Relaxed structures: MnAuZn2

One point defect at a time was put into MnAuZn2: Zn-on-Mn antisite; Mn-on-Zn antisite (site 2 of 2); Au vacancy. The perfect cell has 32 atoms. Its lattice was held, and the atoms relaxed.

MnAuZn2 (I-4m2), spin-polarized, relaxed in PBEsol:
{"group": "I-4m2", "cell": {"a": 4.008, "c": 7.18}, "sites": [["Au", "2c", 0, 0.5, 0.25], ["Mn", "2a", 0, 0, 0], ["Zn", "2b", 0, 0, 0.5], ["Zn", "2d", 0, 0.5, 0.75]]}

A neutral Zn-on-Mn antisite in MnAuZn2 (I-4m2), 32-atom cell, spin-polarized, relaxed in PBEsol:
{"group": "I-4m2", "cell": {"a": 8.015, "c": 14.36}, "sites": [["Au", "8i", 0, 0.2482, 0.1246], ["Au", "8i", 0, 0.2517, 0.6244], ["Mn", "2b", 0, 0, 0.5], ["Mn", "4f", 0, 0.5, 0.0016], ["Mn", "8h", 0.2497, 0.2503, 0.75], ["Zn", "2a", 0, 0, 0], ["Zn", "2c", 0, 0.5, 0.25], ["Zn", "2d", 0, 0.5, 0.75], ["Zn", "4e", 0, 0, 0.2513], ["Zn", "8g", 0.2484, 0.2484, 0.5], ["Zn", "8i", 0, 0.2504, 0.3742], ["Zn", "8i", 0, 0.2512, 0.8735]]}

A neutral Zn-on-Mn antisite in MnAuZn2 (I-4m2), 32-atom cell, spin-polarized, relaxed in r2SCAN:
{"group": "I-4m2", "cell": {"a": 8.105, "c": 14.652}, "sites": [["Au", "8i", 0, 0.2463, 0.1253], ["Au", "8i", 0, 0.253, 0.6236], ["Mn", "2b", 0, 0, 0.5], ["Mn", "4f", 0, 0.5, 0.0025], ["Mn", "8h", 0.2489, 0.2511, 0.75], ["Zn", "2a", 0, 0, 0], ["Zn", "2c", 0, 0.5, 0.25], ["Zn", "2d", 0, 0.5, 0.75], ["Zn", "4e", 0, 0, 0.2535], ["Zn", "8g", 0.2498, 0.2498, 0.5], ["Zn", "8i", 0, 0.2496, 0.875], ["Zn", "8i", 0, 0.2506, 0.3745]]}

A neutral Mn-on-Zn antisite (site 2 of 2) in MnAuZn2 (I-4m2), 32-atom cell, spin-polarized, relaxed in PBEsol:
{"group": "I-4m2", "cell": {"a": 8.015, "c": 14.36}, "sites": [["Au", "2a", 0, 0, 0], ["Au", "2b", 0, 0, 0.5], ["Au", "4f", 0, 0.5, 0.5006], ["Au", "8h", 0.2489, 0.2511, 0.75], ["Mn", "2d", 0, 0.5, 0.75], ["Mn", "8i", 0, 0.2481, 0.8762], ["Mn", "8i", 0, 0.2496, 0.3743], ["Zn", "2c", 0, 0.5, 0.25], ["Zn", "4e", 0, 0, 0.2488], ["Zn", "8g", 0.2488, 0.2488, 0.5], ["Zn", "8i", 0, 0.251, 0.1249], ["Zn", "8i", 0, 0.2525, 0.626]]}

A neutral Mn-on-Zn antisite (site 2 of 2) in MnAuZn2 (I-4m2), 32-atom cell, spin-polarized, relaxed in r2SCAN:
{"group": "I-4m2", "cell": {"a": 8.105, "c": 14.652}, "sites": [["Au", "2a", 0, 0, 0], ["Au", "2b", 0, 0, 0.5], ["Au", "4f", 0, 0.5, 0.5025], ["Au", "8h", 0.248, 0.252, 0.75], ["Mn", "2d", 0, 0.5, 0.75], ["Mn", "8i", 0, 0.2441, 0.8769], ["Mn", "8i", 0, 0.2514, 0.3747], ["Zn", "2c", 0, 0.5, 0.25], ["Zn", "4e", 0, 0, 0.2495], ["Zn", "8g", 0.2484, 0.2484, 0.5], ["Zn", "8i", 0, 0.2493, 0.6248], ["Zn", "8i", 0, 0.2529, 0.1251]]}

A neutral Au vacancy in MnAuZn2 (I-4m2), 32-atom cell, spin-polarized, relaxed in PBEsol:
{"group": "I-4m2", "cell": {"a": 8.015, "c": 14.36}, "sites": [["Au", "2d", 0, 0.5, 0.75], ["Au", "4e", 0, 0, 0.249], ["Au", "8g", 0.249, 0.249, 0], ["Mn", "8i", 0, 0.2492, 0.6241], ["Mn", "8i", 0, 0.2606, 0.1303], ["Zn", "2a", 0, 0, 0], ["Zn", "2b", 0, 0, 0.5], ["Zn", "4f", 0, 0.5, 0.0035], ["Zn", "8h", 0.2483, 0.2516, 0.75], ["Zn", "8i", 0, 0.2503, 0.8754], ["Zn", "8i", 0, 0.2604, 0.3686]]}

A neutral Au vacancy in MnAuZn2 (I-4m2), 32-atom cell, spin-polarized, relaxed in r2SCAN:
{"group": "I-4m2", "cell": {"a": 8.105, "c": 14.652}, "sites": [["Au", "2d", 0, 0.5, 0.75], ["Au", "4e", 0, 0, 0.2487], ["Au", "8g", 0.2472, 0.2472, 0], ["Mn", "8i", 0, 0.2499, 0.623], ["Mn", "8i", 0, 0.2618, 0.1317], ["Zn", "2a", 0, 0, 0], ["Zn", "2b", 0, 0, 0.5], ["Zn", "4f", 0, 0.5, 0.0052], ["Zn", "8h", 0.2462, 0.2538, 0.75], ["Zn", "8i", 0, 0.2509, 0.8756], ["Zn", "8i", 0, 0.2555, 0.3697]]}
